Trigonal Zn5Hg2Se7 from first principles

Zn5Hg2Se7 was modelled from Cd5Hg2Te7 (R3m; itself made from CdTe by substitution) by replacing Te by Se, then replacing Cd by Zn.

Structure relaxed by HSE06 in the program VASP. Relaxed separately: r2SCAN (VASP) and the machine-learned potential PET-OMat-S.

Computing times, on virtual CPUs of a shared Intel Xeon server
Method | k-points | One run
HSE06 (VASP) | 3×3×3 | 13 min on 16 CPUs
r2SCAN (VASP) | 7×7×7 | 3.9 min on 16 CPUs
TASK (VASP) | 7×7×7 | 7.9 min on 8 CPUs
PET-OMat-S | n/a | under 1 s on 1 CPU
One run is the wall time to compute the 14-atom cell from scratch, at fixed geometry with those k-points, plus any analysis of its bands, orbitals and charges, which differs between methods. Semilocal runs correct the energies, forces and stresses of HSE06 (VASP) for a coarse k-mesh, and a single run's time leaves them out.

Spin-orbit coupling is left out of the properties listed below, though the crystal holds Hg. The HSE06 k-mesh is coarse, which can put its gap about 0.1 eV off.

The crystal is trigonal (R3m). Its primitive cell in POSCAR format:
Zn5Hg2Se7
1.0
4.1165 0 0
2.0583 -3.565 0
-2.0583 1.1883 -23.7048
Zn Se Hg
5 7 2
Direct
0.2859 0.2859 0.8578
0.8543 0.8543 0.563
0.1419 0.1419 0.4258
0.4296 0.4296 0.2888
0.7174 0.7174 0.1521
0.9634 0.9634 0.8901
0.2513 0.2513 0.754
0.5319 0.5319 0.5957
0.8196 0.8196 0.4589
0.1073 0.1073 0.3219
0.3949 0.3949 0.1848
0.6828 0.6828 0.0484
0.0005 0.0005 0.0015
0.569 0.569 0.707

At 0 K, PET-OMat-S finds no imaginary vibration in a supercell of 56 atoms.

Method | Band gap (eV) | Formation energy (eV/atom) | Volume per atom (Å³) | Bulk modulus (GPa)
HSE06 | 1.05 | −0.688 | 24.85 | n/a
r2SCAN | 0.49 | −0.646 | 24.56 | n/a
PET-OMat-S | n/a | −0.538 | 25.56 | 50

In HSE06 the valence edge is mainly Se p; the conduction edge is mainly Se s, Zn s and Hg s. All-electron LDA in the program FLEUR disagrees on the band gap, giving 0.00 eV. PBEsol in the program VASP disagrees on the band gap, giving 0.03 eV.